Tetragonal La2Pt3HfGe4 from first principles

The starting structure is a calculated one from the Alexandria database (agm004507613).

r2SCAN: meta-GGA DFT (our DFT code), gave the structure
PBEsol: plane-wave DFT (our DFT code), relaxed for itself
PET-MAD-S 1.6: machine-learned potential, relaxed for itself
HSE06: hybrid DFT (our DFT code), relaxed for itself

Computing times, on virtual CPUs of a shared AMD EPYC server
Method | k-points | One run
r2SCAN (our DFT code) | 7×7×3 | 57 s on 1 CPU
r2SCAN (VASP) | 7×7×3 | not given
PBEsol (our DFT code) | 7×7×3 | 40 s on 1 CPU
r2SCAN+SOC (our DFT code) | 7×7×3 | 72 s on 2 CPUs
HSE06 (our DFT code) | 7×7×3 | 63 s on 6 CPUs
HISS (our DFT code) | 7×7×3 | 57 s on 6 CPUs
PET-MAD-S 1.6 | n/a | under 1 s on 1 CPU
One run is the wall time to compute the 10-atom cell from scratch, at fixed geometry with those k-points, plus any analysis of its bands, orbitals and charges, which differs between methods.

HSE06 tends to make a metal's bands too wide and its moments too large, so a GGA is often nearer to measurement. The density of states is a broadened average over interpolated bands, and can be 20% or more from the value at the Fermi level itself.

The crystal is tetragonal (P-4m2). Its primitive cell in extended XYZ format, in Å:
10
Lattice="0 4.3211 0 -4.3211 0 0 0 0 10.8447" pbc="T T T"
Ge -2.161 2.161 5.422
Ge 0 0 5.422
Ge 0 2.161 9.237
Ge -2.161 0 1.607
La 0 2.161 2.891
La -2.161 0 7.953
Hf 0 0 0
Pt -2.161 2.161 0
Pt 0 2.161 6.7
Pt -2.161 0 4.145

At 0 K, PBEsol finds no imaginary vibration at the zone centre, though PET-MAD-S 1.6 finds it unstable, with imaginary vibration at the zone centre (down to 25i cm⁻¹).

Property | Method and value
Formation energy (eV/atom) | r2SCAN gives −1.020, PBEsol gives −0.972, PET-MAD-S 1.6 gives −1.009, HSE06 gives −1.084
Bulk modulus (GPa) | PBEsol gives 130, HSE06 gives 127
Density of states within 0.4 eV of E_F (states/eV per atom) | r2SCAN gives 0.35, PBEsol gives 0.39, HSE06 gives 0.29